Magnetic moments of Li3CrNi4O8 (C2/m)

The starting structure is Materials Project mp-756352.

VASP relaxed the atoms and the lattice in PBE+U, with PBE PAW potentials (Li_sv, O, Cr_pv, Ni_pv), a 520 eV cutoff, Gaussian smearing of 0.05 eV, U = 3.7 eV on Cr d, U = 6.2 eV on Ni d and 5×5×5 k-points along the computed cell's own vectors. r2SCAN was run once at that geometry, with no U, from the same starting spins. Its potential for Cr has the 3p shell in the core. The spins are collinear and spin–orbit coupling is left out, so no moment has an orbital part. An atom's moment is the part within a sphere round it, so the atoms' moments needn't add up to the cell's. In a test, such moments on V to Ni lay typically 0.2 to 0.4 μB from measured ordered moments. In a test, a search of spin orders like the one below ended with antiparallel spins for three in four known antiferromagnets, and with parallel ones for seven in eight ferromagnets.

Computing times, on virtual CPUs of a shared server
Method | k-points | Work | Runs | Total CPU time
PBE+U (VASP) | 5×5×5 | 1 cell of 16 atoms, relaxed | 10 | 8.7 h
r2SCAN (VASP) | 5×5×5 | 1 cell of 16 atoms, fixed geometry | 1 | 45 min
A total includes any relaxation, mostly from another method's geometry, and further runs for band edges, spin states, other properties or references, whose cells and meshes can differ.

In a metal, r2SCAN tends to overstate moments. The PBE+U formation energy is against the pure elements, each relaxed by the same method but with no U on Cr or Ni. It includes the fitted corrections of Wang et al. (2021) that the Materials Project uses: −0.687 eV for each O, −1.999 eV for each Cr and −2.541 eV for each Ni. In a test on known compounds, such values lay typically 0.05 eV per atom from measured enthalpies, and over 0.18 in one case of ten. It doesn't show whether the crystal is stable against other compounds.

Net spin moment of the 16-atom cell: PBE+U gives 9.00 μB, r2SCAN gives 9.00 μB
Formation energy: PBE+U gives −1.677 eV/atom
Volume: PBE+U gives 9.00 Å³ per atom

In PBE+U the state given has parallel spins, and no gap or one of under 0.1 eV. Its spins started with sizes of 4 μB on Cr and 1 μB on Ni. The crystal was first relaxed from a start with parallel spins, and two other patterns of signs were then tried at that geometry. The first state is the one given. The nearest other had antiparallel spins that don't cancel, with a net moment of 2.13 μB for this cell, and lay 36 meV per atom of Cr or Ni above it. An order that wasn't tried may lie lower. The relaxation kept the symmetry of the atoms and their starting spins. Any distortions of under 0.02 Å were then averaged out.

The crystal is monoclinic, C2/m (No. 12), with a = 10.154 Å, b = 5.895 Å, c = 5.900 Å, β = 125.4°. These and the sites are of the conventional cell, and the computed one has 16 atoms.

Element | Site | Position | Spin moment in PBE+U (μB) | Spin moment in r2SCAN (μB)
Li | 4e | 1/4, 1/4, 0 | 0.00 | 0.00
Li | 2c | 0, 0, 1/2 | 0.00 | 0.00
O | 4i | 0.7316, 0, 0.2381 | −0.06 | 0.00
O | 8j | 0.4988, 0.2378, 0.2369 | 0.04 | 0.11
O | 4i | 0.2496, 0, 0.2692 | −0.07 | 0.04
Cr | 2b | 0, 1/2, 0 | 2.26 | 2.41
Ni | 2d | 0, 1/2, 1/2 | 1.75 | 1.57
Ni | 2a | 0, 0, 0 | 1.75 | 1.57
Ni | 4f | 1/4, 1/4, 1/2 | 1.66 | 1.38